Relaxed structures: Hf4TiSnS12

Sheets with different numbers of layers were taken from layered Hf4TiSnS12, stacked as in the bulk. Each sheet stands free in vacuum, and its atoms and in-plane lattice relaxed.

Hf4TiSnS12 (P-1), relaxed in rev-vdW-DF2 (VASP):
{"group": "P-1", "cell": {"a": 6.844, "b": 6.846, "c": 9.501, "alpha": 95.75, "beta": 95.77, "gamma": 116.4}, "sites": [["Hf", "2i", 0.1672, 0.1714, 0.6671], ["Hf", "2i", 0.336, 0.3357, 0.3318], ["S", "2i", 0.0145, 0.7647, 0.5586], ["S", "2i", 0.165, 0.4128, 0.1082], ["S", "2i", 0.1852, 0.9286, 0.2256], ["S", "2i", 0.3229, 0.5702, 0.7849], ["S", "2i", 0.3583, 0.1118, 0.8907], ["S", "2i", 0.4863, 0.7365, 0.4448], ["Sn", "1a", 0, 0, 0], ["Ti", "1e", 0.5, 0.5, 0]]}

A sheet of Hf4TiSnS12 (P-1), 1 layer, relaxed in r2SCAN+D3(BJ) (VASP):
18
Lattice="9.515 0.0006 0 -1.3748 7.0957 0 0 0 15.9834" pbc="T T F"
S 3.744 2.566 6.549
S 6.431 4.922 6.532
S 0.969 0.262 6.562
S 7.193 1.394 6.586
S 0.318 3.667 6.569
S 3.032 6.108 6.551
Hf 3.039 0.606 7.978
Ti -0.344 1.774 7.992
Hf 5.789 2.943 8.005
Hf 2.366 4.123 7.998
Sn -1.031 5.322 7.992
Hf 5.087 6.521 7.986
S 5.084 0.982 9.434
S 1.634 2.154 9.397
S 7.858 3.287 9.422
S 4.421 4.536 9.433
S 7.135 6.977 9.415
S 1.022 5.722 9.451

A sheet of Hf4TiSnS12 (P-1), 1 layer, relaxed in rev-vdW-DF2 (VASP):
18
Lattice="9.4981 -0.0022 0 -1.3745 7.0908 0 0 0 15.9834" pbc="T T F"
S 0.967 0.275 6.545
S 3.737 2.565 6.534
S 6.404 4.912 6.509
S 3.02 6.101 6.536
S 7.181 1.393 6.57
S 0.325 3.65 6.554
Hf 3.034 0.608 7.978
Ti -0.344 1.773 7.992
Hf 5.777 2.935 8.006
Hf 2.362 4.118 8.004
Sn -1.031 5.318 7.992
Hf 5.075 6.516 7.979
S 5.074 0.978 9.449
S 1.63 2.15 9.413
S 7.844 3.268 9.438
S 4.417 4.533 9.447
S 7.112 6.984 9.43
S 1.032 5.722 9.474

A sheet of Hf4TiSnS12 (P-1), 2 layers, relaxed in r2SCAN+D3(BJ) (VASP):
36
Lattice="9.5087 0.0009 0 -1.3737 7.0903 0 0 0 21.823" pbc="T T F"
S 0.969 0.276 6.534
S 3.734 2.562 6.528
S 0.325 3.649 6.54
S 6.416 4.916 6.496
S 3.024 6.102 6.53
S 7.193 1.394 6.568
Sn -1.02 5.318 7.916
Hf 3.027 0.603 7.961
Ti 9.141 1.768 8.016
Hf 5.776 2.938 7.975
Hf 2.355 4.117 7.98
Hf 5.074 6.514 7.957
S 5.081 0.981 9.408
S 1.633 2.152 9.391
S 7.849 3.3 9.388
S 4.421 4.533 9.407
S 1.011 5.715 9.424
S 7.133 6.955 9.381
S 1.001 0.134 12.442
S 7.123 1.375 12.399
S 3.713 2.557 12.416
S 0.285 3.79 12.435
S 6.501 4.937 12.432
S 3.054 6.108 12.415
Hf 5.779 2.972 13.843
Hf 2.358 4.151 13.848
Ti -1.007 5.322 13.807
Hf 3.06 0.576 13.866
Sn 9.154 1.771 13.907
Hf 5.107 6.486 13.862
S 5.11 0.987 15.293
S 1.718 2.173 15.327
S 7.809 3.44 15.283
S 4.4 4.528 15.295
S 0.941 5.696 15.255
S 7.165 6.813 15.29

A sheet of Hf4TiSnS12 (P-1), 2 layers, relaxed in rev-vdW-DF2 (VASP):
36
Lattice="9.4955 -0.0031 0 -1.3748 7.0897 0 0 0 21.823" pbc="T T F"
S 0.977 0.313 6.534
S 3.725 2.56 6.546
S 0.351 3.614 6.538
S 6.378 4.906 6.487
S 3.012 6.102 6.549
S 7.195 1.396 6.59
Sn -0.999 5.319 7.863
Hf 3.017 0.605 8.001
Hf 5.759 2.932 8.001
Hf 2.343 4.111 8.021
Hf 5.054 6.509 7.975
Ti 9.098 1.755 8.095
S 7.843 3.305 9.421
S 7.129 6.945 9.412
S 5.078 0.979 9.456
S 1.635 2.154 9.452
S 4.427 4.535 9.453
S 1.007 5.714 9.47
S 0.991 0.14 12.411
S 7.112 1.371 12.353
S 3.693 2.55 12.37
S 0.277 3.78 12.402
S 6.485 4.931 12.371
S 3.042 6.106 12.367
Ti -0.978 5.329 13.728
Hf 3.066 0.576 13.848
Hf 5.777 2.974 13.802
Hf 2.36 4.153 13.822
Hf 5.102 6.48 13.822
Sn 9.119 1.765 13.96
S 0.925 5.689 15.233
S 5.108 0.983 15.274
S 1.742 2.179 15.336
S 7.769 3.47 15.285
S 4.395 4.524 15.277
S 7.143 6.772 15.289
